Relaxed structures from a DFT study of S on O's site in La2O3 (P-3m1)

They can include metastable forms and reference structures, such as a clean host or a free molecule. Learned potentials proposed many of the starting structures, and made any amorphous part.

A periodic cell (La24O35S, charge +4, net moment 2 μB), relaxed in HSE06:
60
Lattice="7.8705 0 -6.1266 -3.9353 6.8161 -6.1266 3.9353 6.8161 6.1266" pbc="T T T"
S 3.849 6.826 -11.97
O 5.935 5.65 -8.37
O 1.858 5.659 -8.345
O 3.856 9.133 -8.301
La 3.878 4.682 -7.674
La 5.806 7.916 -7.691
La 1.975 7.913 -7.641
O 3.906 6.798 -6.262
O 5.963 3.476 -6.214
O 5.792 10.195 -6.179
O 2.068 3.373 -6.139
O -0.014 6.836 -6.105
O 7.897 6.79 -6.079
La 3.905 2.293 -4.704
La 7.848 9.024 -4.694
La -1.723 5.634 -4.577
La 2.025 5.627 -4.646
La 5.972 5.712 -4.599
La -0.05 9.045 -4.649
La 3.91 9.02 -4.62
La 5.582 12.358 -4.579
La 7.94 2.58 -4.503
O 7.849 11.545 -4.306
O 6.032 1.08 -4.24
O -2.095 7.925 -4.077
O 0.093 4.427 -3.983
O 3.999 4.532 -4.031
O 1.952 7.921 -4.036
O 5.904 7.943 -4.009
O 3.711 11.275 -3.916
O 8.057 4.755 -3.702
O 4.022 2.222 -2.304
O 7.79 9.295 -2.331
O 0.024 2.204 -2.153
O 2 5.641 -2.204
O 5.862 5.696 -2.195
O -0.048 8.908 -2.245
O 3.948 9.039 -2.191
O 1.882 12.492 -2.055
La 2.092 1.166 -1.604
La 0.04 4.509 -1.557
La 3.971 4.504 -1.611
La 1.993 7.89 -1.617
La 5.915 7.965 -1.551
La 9.694 8.316 -1.542
La 0.129 11.039 -1.478
La 3.877 11.28 -1.484
La 7.693 4.534 -1.352
O 10.677 6.209 -0.718
O 5.829 3.456 -0.094
O 7.825 6.81 -0.112
O 1.949 10.084 -0.111
O 1.929 3.469 0.023
O 3.91 6.784 0.082
La 1.985 5.733 1.248
La 3.947 8.971 1.521
La 5.715 5.649 1.58
O 5.939 7.912 2.153
O 3.768 4.527 2.316
O 1.923 7.886 2.26

A periodic cell (La24O35S, charge +4, net moment 2 μB), relaxed in DD-RSH-CAM:
60
Lattice="7.8705 0 -6.1266 -3.9353 6.8161 -6.1266 3.9353 6.8161 6.1266" pbc="T T T"
S 3.825 6.813 -12.024
O 1.883 5.665 -8.38
O 5.922 5.666 -8.371
O 3.842 9.111 -8.306
La 5.808 7.934 -7.692
La 3.89 4.677 -7.637
La 1.961 7.902 -7.595
O 5.953 3.479 -6.214
O 3.886 6.789 -6.246
O 5.774 10.19 -6.153
O 2.092 3.387 -6.134
O -0.001 6.843 -6.092
O 7.907 6.796 -6.046
La 3.842 2.315 -4.722
La 7.862 8.946 -4.71
La 2.02 5.648 -4.616
La -1.708 5.685 -4.579
La 5.972 5.678 -4.585
La 3.933 9.012 -4.604
La -0.031 9.066 -4.621
La 5.568 12.342 -4.644
La 7.978 2.565 -4.512
O 7.857 11.481 -4.259
O 5.988 1.105 -4.213
O 0.082 4.456 -3.991
O 3.983 4.532 -4.019
O 1.963 7.938 -4.017
O 5.91 7.913 -4.001
O -2.051 7.956 -4.032
O 3.728 11.27 -3.948
O 8.046 4.728 -3.71
O 4.023 2.204 -2.322
O 7.811 9.291 -2.342
O 0.022 2.24 -2.188
O 1.993 5.645 -2.19
O 5.856 5.689 -2.189
O -0.035 8.938 -2.206
O 3.966 9.045 -2.188
O 1.921 12.488 -2.099
La 2.07 1.157 -1.631
La 0.026 4.517 -1.569
La 3.967 4.492 -1.609
La 2.004 7.9 -1.608
La 5.935 7.964 -1.562
La 9.722 8.304 -1.528
La 0.148 11.076 -1.462
La 3.897 11.294 -1.522
La 7.678 4.513 -1.368
O 10.621 6.174 -0.78
O 5.817 3.454 -0.106
O 7.81 6.809 -0.104
O 1.962 10.098 -0.113
O 1.921 3.472 0.038
O 3.891 6.777 0.08
La 1.998 5.72 1.262
La 3.915 8.993 1.516
La 5.721 5.663 1.573
O 5.904 7.929 2.139
O 3.79 4.53 2.319
O 1.924 7.872 2.264
